Crystal record: SnVSe4 (Pc)

This crystal was modelled from ZrVSe4 (Pc; itself made from ZrO2 by substitution) by replacing Zr by Sn.

How was it computed?
GPAW relaxed the cell in PBEsol, with GPAW's PBE PAW data sets, plane waves to 550 eV, Gaussian smearing of 0.1 eV. That geometry also served for SCAN (VASP). A copy was also relaxed with the machine-learned potential MACE-MPA-0.

Computing times, on virtual CPUs of a shared server
Method | k-points | One run
PBEsol (GPAW) | 5×5×5 | 3.7 min on 8 CPUs
SCAN (VASP) | 5×5×5 | not given
MACE-MPA-0 | n/a | under 1 s on 1 CPU
One run is the wall time to compute the 12-atom cell from scratch, at fixed geometry with those k-points, plus any analysis of its bands, orbitals and charges, which differs between methods.

An atom moved by 1.0 Å as the cell relaxed, so its bonds may not be those that it was built with. The density of states is a broadened average over interpolated bands, and can be 20% or more from the value at the Fermi level itself. The spins were started parallel, and another order may lie lower.

Where are the atoms?
Monoclinic, Pc (No. 7), with a = 6.933 Å, b = 6.018 Å, c = 6.408 Å, β = 97.1°
V 2a (0.711, 0.305, 0.316)
Se 2a (0.054, 0.232, 0.235), 2a (0.633, 0.040, 0.602), 2a (0.480, 0.435, 0.000), 2a (0.869, 0.646, 0.204)
Sn 2a (0.254, 0.209, 0.643)

What does the calculation predict?
Formation energy (eV/atom): PBEsol gives −0.365, MACE-MPA-0 gives −0.342
Spin moment per atom (μB): PBEsol gives 0.17, SCAN gives 0.20
Volume per atom (Å³): PBEsol gives 22.11, MACE-MPA-0 gives 23.60
Bulk modulus (GPa): MACE-MPA-0 gives 30
Density of states within 0.4 eV of E_F (states/eV per atom): PBEsol gives 0.46, SCAN gives 0.39

It has no band gap in PBEsol, and the states at the Fermi level are mainly V d and Se p.

What is known of its stability?
At 0 K, MACE-MPA-0 finds no imaginary vibration in a supercell of 48 atoms.